Computed properties of PdRhAl4 (P4/mmm)

This crystal was modelled from PdAl2 (Fm-3m) by making a 1 + 1 superlattice of Pd and Rh (001) planes.

The geometry is from r2SCAN (VASP, 450 eV cutoff) under symmetry constraints. Single-point runs followed with the hybrid HSE06 (VASP) and RPA@r2SCAN (VASP). Values from PBEsol (GPAW) follow a separate relaxation.

Computing times, on virtual CPUs of a shared Intel Xeon server
Method | k-points | One run
r2SCAN (VASP) | 10×10×7 | not given
r2SCAN (GPAW) | 10×10×7 | 4 min on 4 CPUs
PBEsol (GPAW) | 10×10×7 | 2.6 min on 2 CPUs
TASK (VASP) | 10×10×7 | not given
MS2 (GPAW) | 10×10×7 | 4.3 min on 4 CPUs
HSE06 (VASP) | 10×10×6 | not given
RPA@r2SCAN (VASP) | n/a | not given
PBEsol+DMFT (w2dynamics) | 12×12×8 | not given
One run is the wall time to compute the 6-atom cell from scratch, at fixed geometry with those k-points, plus any analysis of its bands, orbitals and charges, which differs between methods. HSE06 (VASP) takes its exact exchange from every second k-point along each axis. The RPA's time for a cell covers about twenty starts of its program, on the primitive cell and several k-meshes, which count as one run. DMFT's k-points and times are for primitive cells, which can have fewer atoms, and one run covers its bands and all the iterations of its loop.

The RPA's numerical error is about 5 meV per atom in a crystal with a clear gap and 15 in one without, or at times three times that, so it doesn't resolve smaller differences. HSE06 tends to make a metal's bands too wide and its moments too large, so a GGA is often nearer to measurement. The density of states is a broadened average over interpolated bands, and can be 20% or more from the value at the Fermi level itself.

Tetragonal, P4/mmm (No. 123), with a = 4.141 Å, c = 5.889 Å
Al 4i (0, 1/2, 0.243)
Rh 1a (0, 0, 0)
Pd 1d (1/2, 1/2, 1/2)

Property | Method and value
Formation energy (eV/atom) | r2SCAN gives −0.683, PBEsol gives −0.624, RPA@r2SCAN gives −0.640
Volume per atom (Å³) | r2SCAN gives 16.83, PBEsol gives 16.82
Density of states within 0.4 eV of E_F (states/eV per atom) | r2SCAN gives 0.43, HSE06 gives 0.35, PBEsol gives 0.45

It has no band gap in r2SCAN. It has none in HSE06 either. Dynamical mean-field theory (PBEsol+DMFT in w2dynamics; U = 4.5 eV and J = 0.67 eV on Rh d) describes the paramagnet at 600 K. Such results depend on U and J. The paramagnet is a Fermi liquid. It has a mass enhancement of 1.0 and no large unscreened d moment.

At 0 K, the machine-learned potential MACE-MPA-0 finds no imaginary vibration in a supercell of 48 atoms.